Computed properties of Zr3Ni (Pm-3n)

Zr3Ni was modelled from Ti3Ni (Pm-3n) by replacing Ti by Zr.

We optimised the atoms and lattice with plane-wave PBEsol in GPAW, keeping the symmetry. We then ran the hybrid HSE06 (our DFT code) on the result. For comparison we relaxed it with the machine-learned potential MACE-MPA-0 and r2SCAN (our DFT code).

Computing times, on virtual CPUs of a shared AMD EPYC server
Method | k-points | One run
PBEsol (GPAW) | 7×7×7 | not given
r2SCAN (our DFT code) | 7×7×7 | 18 s on 1 CPU
OFR2 (VASP) | 7×7×7 | not given
HSE06 (our DFT code) | 6×6×6 | 64 s on 6 CPUs
MACE-MPA-0 | n/a | under 1 s on 1 CPU
PBEsol+DMFT (w2dynamics) | 10×10×10 | not given
One run is the wall time to compute the 8-atom cell from scratch, at fixed geometry with those k-points, plus any analysis of its bands, orbitals and charges, which differs between methods. DMFT's k-points and times are for primitive cells, which can have fewer atoms, and one run covers its bands and all the iterations of its loop.

A machine-learned potential finds that this structure, once disturbed, distorts and gains at least 8 meV per atom. The properties listed below are for a state with no moment on Ni. HSE06 tends to make a metal's bands too wide and its moments too large, so a GGA is often nearer to measurement. The density of states is a broadened average over interpolated bands, and can be 20% or more from the value at the Fermi level itself.

The crystal is cubic, Pm-3n (No. 223), with a = 5.315 Å. Its sites are Zr 6c (0, 1/2, 1/4); Ni 2a (0, 0, 0).

At 0 K, r2SCAN finds it unstable against strain.

Property | PBEsol | HSE06 | MACE-MPA-0 | r2SCAN
Formation energy (eV/atom) | −0.093 | n/a | −0.047 | −0.043
Volume per atom (Å³) | 18.76 | n/a | 19.47 | 19.49
Bulk modulus (GPa) | n/a | n/a | 99 | n/a
Density of states at E_F (states/eV per atom) | 1.31 | 0.85 | n/a | 1.20

It has no band gap in PBEsol, and the states at the Fermi level are mainly Zr d. It has none in HSE06 either. Dynamical mean-field theory (PBEsol+DMFT in w2dynamics; U = 8.5 eV and J = 0.93 eV on Ni d) describes the paramagnet at 600 K. Such results depend on U and J. The paramagnet is a Fermi liquid. It has a mass enhancement of 1.1 and no large unscreened d moment.